Crystal record: CoCuIn2 (P-6m2)

CoCuIn2 was built from CoAgIn2 (P-6m2; itself made from Ag by substitution) by replacing Ag by Cu.

PBEsol: plane-wave DFT (GPAW), gave the structure
MACE-MPA-0: machine-learned potential, relaxed for itself
r2SCAN+rVV10: meta-GGA DFT (our DFT code), relaxed for itself
PBE: plane-wave DFT (our DFT code), relaxed for itself

Computing times, on virtual CPUs of a shared Intel Xeon (Granite Rapids) server
Method | k-points | One run
PBEsol (GPAW) | 14×14×4 | not given
PBE (our DFT code) | 14×14×4 | 74 s on 1 CPU
r2SCAN+rVV10 (our DFT code) | 14×14×4 | 2.1 min on 2 CPUs
MACE-MPA-0 | n/a | under 1 s on 1 CPU
One run is the wall time to compute the 4-atom cell from scratch, at fixed geometry with those k-points, plus any analysis of its bands, orbitals and charges, which differs between methods.

A machine-learned potential finds that this structure, once disturbed, distorts and gains at least 132 meV per atom. The density of states is a broadened average over interpolated bands, and can be 20% or more from the value at the Fermi level itself. In a related crystal, the spin moment per atom still moved on a denser k-mesh. The Fermi velocity is from interpolated bands, which at times puts it 10 to 20% too low. Bulk CoCuIn2 was computed with parallel spins. At its relaxed geometry under PBEsol, one antiparallel start ends within 15 meV per magnetic atom, so the true order is left open.

Hexagonal, P-6m2 (No. 187), with a = 3.029 Å, c = 8.181 Å
Co 1d (1/3, 2/3, 1/2)
Cu 1a (0, 0, 0)
In 2i (2/3, 1/3, 0.259)

Property | PBEsol | MACE-MPA-0 | r2SCAN+rVV10 | PBE
Formation energy (eV/atom) | 0.241 | 0.282 | n/a | 0.281
Spin moment per atom (μB) | 0.19 | n/a | 0.34 | 0.26
Volume per atom (Å³) | 16.25 | 17.31 | n/a | 17.35
Bulk modulus (GPa) | n/a | 81 | n/a | n/a
Density of states at E_F (states/eV per atom) | 0.68 | n/a | 0.45 | 0.66
Mean Fermi velocity (10⁵ m/s) | 3.5 | n/a | 5.0 | 3.8

It has no band gap in PBEsol, and the states at the Fermi level are mainly Co d.

At 0 K, MACE-MPA-0 finds it unstable, with imaginary vibration in a supercell of 64 atoms (down to 77i cm⁻¹). In PBEsol it is unstable against its elements.